Relaxed structures: SnSiGe2

In SnSiGe2, every Sn atom was replaced by C or Pb. Each began in the structure of SnSiGe2, and the atoms and the lattice relaxed within its symmetry.

SnSiGe2 (P-4m2), relaxed in PBEsol (VASP):
{"group": "P-4m2", "cell": {"a": 4.105, "c": 5.848}, "sites": [["Ge", "2g", 0, 0.5, 0.2745], ["Si", "1c", 0.5, 0.5, 0.5], ["Sn", "1a", 0, 0, 0]]}

SnSiGe2 (P-4m2), relaxed in rSCAN (VASP):
{"group": "P-4m2", "cell": {"a": 4.117, "c": 5.872}, "sites": [["Ge", "2g", 0, 0.5, 0.2739], ["Si", "1c", 0.5, 0.5, 0.5], ["Sn", "1a", 0, 0, 0]]}

CSiGe2 (P-4m2), relaxed in PBEsol (VASP):
{"group": "P-4m2", "cell": {"a": 3.557, "c": 5.148}, "sites": [["C", "1a", 0, 0, 0], ["Ge", "2g", 0, 0.5, 0.2098], ["Si", "1c", 0.5, 0.5, 0.5]]}

CSiGe2 (P-4m2), relaxed in LDA (GPAW):
{"group": "P-4m2", "cell": {"a": 3.537, "c": 5.122}, "sites": [["C", "1a", 0, 0, 0], ["Ge", "2g", 0, 0.5, 0.2096], ["Si", "1c", 0.5, 0.5, 0.5]]}

PbSiGe2 (P-4m2), relaxed in PBEsol (VASP):
{"group": "P-4m2", "cell": {"a": 4.146, "c": 6.014}, "sites": [["Ge", "2g", 0, 0.5, 0.2827], ["Pb", "1a", 0, 0, 0], ["Si", "1c", 0.5, 0.5, 0.5]]}

PbSiGe2 (P-4m2), relaxed in LDA (GPAW):
{"group": "P-4m2", "cell": {"a": 4.116, "c": 5.939}, "sites": [["Ge", "2g", 0, 0.5, 0.2808], ["Pb", "1a", 0, 0, 0], ["Si", "1c", 0.5, 0.5, 0.5]]}

PbSiGe2 (P-4m2), relaxed in rSCAN (VASP):
{"group": "P-4m2", "cell": {"a": 4.165, "c": 6.039}, "sites": [["Ge", "2g", 0, 0.5, 0.2825], ["Pb", "1a", 0, 0, 0], ["Si", "1c", 0.5, 0.5, 0.5]]}

PbSiGe2 (P-4m2), held on the lattice of SnSiGe2, relaxed in PBEsol (VASP):
{"group": "P-4m2", "cell": {"a": 4.106, "c": 5.844}, "sites": [["Ge", "2g", 0, 0.5, 0.2833], ["Pb", "1a", 0, 0, 0], ["Si", "1c", 0.5, 0.5, 0.5]]}

PbSiGe2 (P-4m2), held on the lattice of SnSiGe2, relaxed in LDA (GPAW):
{"group": "P-4m2", "cell": {"a": 4.075, "c": 5.793}, "sites": [["Ge", "2g", 0, 0.5, 0.2815], ["Pb", "1a", 0, 0, 0], ["Si", "1c", 0.5, 0.5, 0.5]]}
